Li2MoSe4 (Fd-3m)

This crystal was derived from Cu2MoO4 (Fd-3m) by replacing Cu by Li, then replacing O by Se.

Structure relaxed by PBEsol in the program Quantum ESPRESSO. Also run on that structure: G0W0@HSE06 (VASP). Relaxed separately: PBEsol+U (VASP; U = 3.5 eV on Mo d) and the machine-learned potential PET-OMAD-S.

Computing times, on virtual CPUs of a shared AMD EPYC server
Method | k-points | One run
PBEsol (Quantum ESPRESSO) | 4×4×4 | 3.3 min on 4 CPUs
PBEsol+U (VASP) | 4×4×4 | not given
r2SCAN (VASP) | 4×4×4 | not given
TASK (VASP) | 4×4×4 | not given
B3PW91 (VASP) | 2×2×2 | not given
HSE06 (VASP) | 2×2×2 | not given
G0W0@HSE06 (VASP) | 2×2×2 | not given
evGW0@r2SCAN (VASP) | 2×2×2 | not given
PET-OMAD-S | n/a | under 1 s on 1 CPU
PBEsol+DMFT (w2dynamics) | 6×6×6 | not given
One run is the wall time to compute the 14-atom cell from scratch, at fixed geometry with those k-points, plus any analysis of its bands, orbitals and charges, which differs between methods. Semilocal runs correct the energies, forces and stresses of B3PW91 (VASP) and HSE06 (VASP) for a coarse k-mesh, and a single run's time leaves them out. DMFT's k-points and times are for primitive cells, which can have fewer atoms, and one run covers its bands and all the iterations of its loop.

The G0W0@HSE06 gap is rough, as its basis and k-mesh aren't fully converged.

The crystal is cubic, Fd-3m (No. 227, origin choice 1), with a = 10.796 Å. Its sites are Se 32e (0.1236, 0.1236, 0.3764); Li 16c (0.1250, 0.1250, 0.1250); Mo 8b (0, 0, 1/2). Li has 6 Se at 2.71 Å; Mo has 4 Se at 2.31 Å.

Property | Method and value
Band gap (eV) | PBEsol gives 0.37, G0W0@HSE06 gives 1.43, PBEsol+U gives 0.54
Formation energy (eV/atom) | PBEsol gives −0.562
Volume per atom (Å³) | PBEsol gives 22.47, PBEsol+U gives 22.64, PET-OMAD-S gives 22.60
Bulk modulus (GPa) | PBEsol gives 32, PBEsol+U gives 32, PET-OMAD-S gives 36
Harmonic-mean electron mass (m_e) | PBEsol+U gives 0.460
Harmonic-mean hole mass (m_e) | PBEsol+U gives 0.40
Shear modulus (GPa) | PBEsol gives 14, PBEsol+U gives 14, PET-OMAD-S gives 15

In PBEsol the gap is direct; the valence edge is mainly Se p; the conduction edge is mainly Mo d. The self-consistent evGW0@r2SCAN in the program VASP gives a band gap of 1.40 eV. r2SCAN in the program VASP disagrees on the formation energy, giving −0.748 eV/atom. Dynamical mean-field theory (PBEsol+DMFT in w2dynamics; U = 3.2 eV and J = 0.53 eV on Mo d; a static U of 3 eV on Se p) describes the paramagnet at 600 K. Such results depend on U and J, and a gap is typically 0.6 eV off. The paramagnet is an insulator, whose states are 4% Mo d just below the gap and 59% just above. It has a gap of about 0.5 eV and no large unscreened d moment.

At 0 K, PBEsol in the program VASP finds no imaginary vibration at the zone centre.